Relaxed structures: PuRh2Si2

Biaxial strain was applied to PuRh2Si2 in the (100) plane. Positive strain is tensile. Indices refer to the conventional cell of the ordered crystal (I4/mmm). The atoms and the rest of the lattice relaxed, so that the only stress is the imposed one.

PuRh2Si2 (I4/mmm), +1% biaxial strain in the (100) plane, spin-polarized, not the ground state, relaxed in PBEsol (VASP):
{"group": "Immm", "cell": {"a": 3.954, "b": 4.03, "c": 10.164}, "sites": [["Pu", "2a", 0, 0, 0], ["Rh", "4j", 0, 0.5, 0.251], ["Si", "4i", 0, 0, 0.3787]]}

PuRh2Si2 (I4/mmm), +1% biaxial strain in the (100) plane, spin-polarized, not the ground state, relaxed in r2SCAN (VASP):
{"group": "Immm", "cell": {"a": 4.007, "b": 4.083, "c": 10.2}, "sites": [["Pu", "2a", 0, 0, 0], ["Rh", "4j", 0, 0.5, 0.25], ["Si", "4i", 0, 0, 0.376]]}

PuRh2Si2 (I4/mmm), +2% biaxial strain in the (100) plane, spin-polarized, not the ground state, relaxed in PBEsol (VASP):
{"group": "Immm", "cell": {"a": 3.918, "b": 4.07, "c": 10.265}, "sites": [["Pu", "2a", 0, 0, 0], ["Rh", "4j", 0, 0.5, 0.252], ["Si", "4i", 0, 0, 0.3782]]}

PuRh2Si2 (I4/mmm), +2% biaxial strain in the (100) plane, spin-polarized, not the ground state, relaxed in r2SCAN (VASP):
{"group": "Immm", "cell": {"a": 3.975, "b": 4.124, "c": 10.301}, "sites": [["Pu", "2a", 0, 0, 0], ["Rh", "4j", 0, 0.5, 0.2507], ["Si", "4i", 0, 0, 0.3753]]}

PuRh2Si2 (I4/mmm), +3% biaxial strain in the (100) plane, spin-polarized, not the ground state, relaxed in PBEsol (VASP):
{"group": "Immm", "cell": {"a": 3.883, "b": 4.109, "c": 10.365}, "sites": [["Pu", "2a", 0, 0, 0], ["Rh", "4j", 0, 0.5, 0.253], ["Si", "4i", 0, 0, 0.3777]]}

PuRh2Si2 (I4/mmm), +3% biaxial strain in the (100) plane, spin-polarized, not the ground state, relaxed in r2SCAN (VASP):
{"group": "Immm", "cell": {"a": 3.944, "b": 4.164, "c": 10.402}, "sites": [["Pu", "2a", 0, 0, 0], ["Rh", "4j", 0, 0.5, 0.2513], ["Si", "4i", 0, 0, 0.3745]]}

PuRh2Si2 (I4/mmm), +3% biaxial strain in the (100) plane, other dimensions held, spin-polarized, not the ground state, relaxed in PBEsol (VASP):
{"group": "Immm", "cell": {"a": 3.99, "b": 4.109, "c": 10.365}, "sites": [["Pu", "2a", 0, 0, 0], ["Rh", "4j", 0, 0.5, 0.2514], ["Si", "4i", 0, 0, 0.3761]]}

PuRh2Si2 (I4/mmm), +3% biaxial strain in the (100) plane, other dimensions held, spin-polarized, not the ground state, relaxed in r2SCAN (VASP):
{"group": "Immm", "cell": {"a": 4.043, "b": 4.164, "c": 10.402}, "sites": [["Pu", "2a", 0, 0, 0], ["Rh", "4j", 0, 0.5, 0.25], ["Si", "4i", 0, 0, 0.373]]}
